FeAsI (Pmn21)

The starting structure is that of FeTe2 (Pnnm), with Te replaced by equal parts of As and I in one ordered arrangement.

Our DFT code relaxed the cell in PBEsol, with our DFT code's soft PAW datasets, plane waves to 420 eV, Gaussian smearing of 0.02 eV. That geometry also served for G0W0@PBEsol (VASP). A copy was also relaxed with PBEsol+U (VASP; U = 4.3 eV on Fe d) and the machine-learned potential SevenNet-0.

Computing times, on virtual CPUs of a shared Intel Xeon (Granite Rapids) server
Method | k-points | One run
PBEsol (our DFT code) | 7×5×4 | 57 s on 1 CPU
PBEsol+U (VASP) | 7×5×4 | not given
r2SCAN (our DFT code) | 7×5×4 | 51 s on 1 CPU
G0W0@PBEsol (VASP) | 3×2×2 | not given
SevenNet-0 | n/a | under 1 s on 1 CPU
One run is the wall time to compute the 6-atom cell from scratch, at fixed geometry with those k-points, plus any analysis of its bands, orbitals and charges, which differs between methods.

The G0W0@PBEsol k-mesh misses a band edge, which was reached by a step of 0.34 eV along the PBEsol bands. The properties listed below are for a state with no moment on Fe. Spin-orbit coupling is left out of the properties listed below, though the crystal holds I. The formation energy's elemental references include the I2 molecule. In PBEsol+U, the valence edge lies off the points of symmetry and was only roughly located, which at times puts the hole mass 10% or more off.

Orthorhombic, Pmn21 (No. 31), with a = 3.652 Å, b = 5.151 Å, c = 5.972 Å
Fe 2a (0, 0.782, 0.009)
As 2a (0, 0.996, 0.352)
I 2a (0, 0.533, 0.639)

Fe has 3 As at 2.33 to 2.35 and 3 I at 2.55 to 2.56 Å.

At 0 K, PBEsol finds no imaginary vibration at the zone centre.

Band gap (eV): PBEsol gives 0.28, G0W0@PBEsol gives 0.54, PBEsol+U gives 0.62
Formation energy (eV/atom): PBEsol gives −0.123, SevenNet-0 gives −0.054
Volume per atom (Å³): PBEsol gives 18.72, PBEsol+U gives 18.98, SevenNet-0 gives 19.40
Bulk modulus (GPa): PBEsol gives 97, PBEsol+U gives 85, SevenNet-0 gives 117
Harmonic-mean hole mass (m_e): PBEsol+U gives 0.46
Shear modulus (GPa): PBEsol gives 68, PBEsol+U gives 65, SevenNet-0 gives 45

Local-orbital PBE in the program CP2K disagrees on the harmonic-mean hole mass, giving 0.92 m_e. r2SCAN in our DFT code disagrees on the harmonic-mean hole mass, giving 0.83 m_e. The hybrid HSE06 in the program VASP has no result, as it failed a test of convergence.